Relaxed structures: KSn4P3O12

Biaxial strain was applied to KSn4P3O12 in the (0001) plane. Positive strain is tensile. The atoms and the rest of the lattice relaxed, so that the only stress is the imposed one.

KSn4P3O12 (R3c), relaxed in PBE (VASP):
{"group": "R3c", "cell": {"a": 10.095, "c": 25.207}, "sites": [["K", "6a", 0, 0, 0.1574], ["O", "18b", 0.0141, 0.4721, 0.8503], ["O", "18b", 0.0357, 0.2536, 0.07], ["O", "18b", 0.116, 0.3777, 0.2814], ["O", "18b", 0.1646, 0.4943, 0.4214], ["P", "18b", 0.0047, 0.4707, 0.406], ["Sn", "6a", 0, 0, 0.3056], ["Sn", "18b", 0.1588, 0.4037, 0.6101]]}

KSn4P3O12 (R3c), -2.4% biaxial strain in the (0001) plane, relaxed in PBE (VASP):
{"group": "R3c", "cell": {"a": 9.852, "c": 25.473}, "sites": [["K", "6a", 0, 0, 0.1571], ["O", "18b", 0.0117, 0.4804, 0.8506], ["O", "18b", 0.0502, 0.2659, 0.0704], ["O", "18b", 0.1223, 0.372, 0.2815], ["O", "18b", 0.1707, 0.4836, 0.4198], ["P", "18b", 0.0062, 0.46, 0.4056], ["Sn", "6a", 0, 0, 0.3044], ["Sn", "18b", 0.1476, 0.4112, 0.6118]]}

KSn4P3O12 (R3c), -1.2% biaxial strain in the (0001) plane, relaxed in PBE (VASP):
{"group": "R3c", "cell": {"a": 9.973, "c": 25.369}, "sites": [["K", "6a", 0, 0, 0.3425], ["O", "18b", 0.0134, 0.1785, 0.246], ["O", "18b", 0.0423, 0.4549, 0.0521], ["O", "18b", 0.1155, 0.4037, 0.5965], ["O", "18b", 0.1453, 0.3464, 0.4829], ["P", "18b", 0.1301, 0.339, 0.9275], ["Sn", "6a", 0, 0, 0.1951], ["Sn", "18b", 0.074, 0.4839, 0.7222]]}

KSn4P3O12 (R3c), +1.2% biaxial strain in the (0001) plane, relaxed in PBE (VASP):
{"group": "R3c", "cell": {"a": 10.216, "c": 25.089}, "sites": [["K", "6a", 0, 0, 0.3422], ["O", "18b", 0.0483, 0.4482, 0.0521], ["O", "18b", 0.1132, 0.4164, 0.597], ["O", "18b", 0.1361, 0.3487, 0.4832], ["O", "18b", 0.1663, 0.4955, 0.9111], ["P", "18b", 0.1414, 0.3374, 0.9272], ["Sn", "6a", 0, 0, 0.1937], ["Sn", "18b", 0.0667, 0.4958, 0.724]]}

KSn4P3O12 (R3c), +2.4% biaxial strain in the (0001) plane, relaxed in PBE (VASP) (doubtful: the cells may differ in a second way, such as a distortion that only some of them made, so their differences needn't come from the stated change):
{"group": "R3c", "cell": {"a": 10.337, "c": 24.803}, "sites": [["K", "6a", 0, 0, 0.156], ["O", "18b", 0.0029, 0.215, 0.0717], ["O", "18b", 0.013, 0.4439, 0.85], ["O", "18b", 0.0285, 0.1797, 0.7557], ["O", "18b", 0.0861, 0.3787, 0.2821], ["P", "18b", 0.0003, 0.4988, 0.4067], ["Sn", "6a", 0, 0, 0.3069], ["Sn", "18b", 0.1947, 0.3958, 0.6063]]}

KSn4P3O12 (R3c), +2.4% biaxial strain in the (0001) plane, other dimensions held, relaxed in PBE (VASP) (doubtful: the cells may differ in a second way, such as a distortion that only some of them made, so their differences needn't come from the stated change):
{"group": "R3c", "cell": {"a": 10.337, "c": 25.222}, "sites": [["K", "6a", 0, 0, 0.1565], ["O", "18b", 0.0011, 0.2119, 0.0735], ["O", "18b", 0.0114, 0.4444, 0.8502], ["O", "18b", 0.0302, 0.1798, 0.755], ["O", "18b", 0.0813, 0.3763, 0.2808], ["P", "18b", 0.1663, 0.3335, 0.2399], ["Sn", "6a", 0, 0, 0.3054], ["Sn", "18b", 0.1976, 0.3959, 0.1068]]}
